Tetragonal CoPdPt2N from first principles

CoPdPt2N was built from CoPdNi2N (P4/mmm) by replacing Ni by Pt.

Method
Our DFT code relaxed the cell in r2SCAN, with our DFT code's soft PAW datasets, plane waves to 500 eV, Gaussian smearing of 0.1 eV. A copy was also relaxed with the hybrid HSE06 (our DFT code).

Computing times, on virtual CPUs of a shared Intel Xeon server
Method | k-points | One run
r2SCAN (our DFT code) | 9×9×10 | 2.3 min on 1 CPU
r2SCAN (VASP) | 9×9×10 | not given
r2SCAN+SOC (VASP) | 9×9×10 | not given
r2SCAN (our DFT code, second run) | 9×9×10 | 2.1 min on 2 CPUs
OFR2 (VASP) | 9×9×10 | not given
HSE12s (our DFT code) | 7×7×8 | 85 s on 6 CPUs
HSE06 (our DFT code) | 7×7×8 | 81 s on 6 CPUs
PBEsol+DMFT (w2dynamics) | 16×14×14 | not given
One run is the wall time to compute the 5-atom cell from scratch, at fixed geometry with those k-points, plus any analysis of its bands, orbitals and charges, which differs between methods. DMFT's k-points and times are for primitive cells, which can have fewer atoms, and one run covers its bands and all the iterations of its loop.

A machine-learned potential finds that this structure, once disturbed, distorts and gains at least 174 meV per atom. r2SCAN tends to overstate a metal's moments. HSE06 tends to make a metal's bands too wide and its moments too large, so a GGA is often nearer to measurement. The density of states is a broadened average over interpolated bands, and can be 20% or more from the value at the Fermi level itself. Bulk CoPdPt2N was computed with parallel spins. At its relaxed geometry under PBEsol, the lower of two antiparallel starts ends within 15 meV per magnetic atom, so the true order is left open. That test may not hold for r2SCAN, which finds much larger moments.

Structure
{"space_group": "P4/mmm (No. 123)", "abc_angstrom": [4.201, 4.201, 3.731], "angles": [90, 90, 90], "sites": [["N", "1b", 0, 0, 0.5], ["Co", "1a", 0, 0, 0], ["Pt", "2e", 0, 0.5, 0.5], ["Pd", "1c", 0.5, 0.5, 0]]}

Stability
At 0 K, r2SCAN finds it unstable, with imaginary vibration at the zone centre (down to 46i cm⁻¹), though r2SCAN in the program VASP finds no imaginary vibration at the zone centre. In r2SCAN it is unstable against its elements.

Properties
Property | Method and value
Formation energy (eV/atom) | r2SCAN gives 0.275
Spin moment per atom (μB) | r2SCAN gives 0.47, HSE06 gives 0.62
Volume per atom (Å³) | r2SCAN gives 13.17
Density of states at E_F (states/eV per atom) | r2SCAN gives 0.75, HSE06 gives 0.33

It has no band gap in r2SCAN, and the states at the Fermi level are mainly Pt d, Co d and Pd d. It has none in HSE12s or HSE06 either. In VASP, r2SCAN gives a density of states at E_F of 1.15 states/eV per atom. Local-orbital WC in the program SIESTA disagrees on the density of states at E_F, giving 1.30 states/eV per atom. All-electron PBEsol in the program FLEUR disagrees on the density of states at E_F, giving 1.29 states/eV per atom. The hybrid HSE06 in the program VASP has no result, as it failed a test of convergence. Dynamical mean-field theory (PBEsol+DMFT in w2dynamics; U = 8.1 eV and J = 0.88 eV on Co d; U = 5.2 eV and J = 0.7 eV on Pd d; a static U of 6 eV on N p) describes the paramagnet at 600 K. Such results depend on U and J, and some true Mott insulators stay metals. The paramagnet is a metal whose quasiparticles are damped, so its mass enhancement is rough. It has a mass enhancement of 2.3 and unscreened d moments of up to 1.3 μB.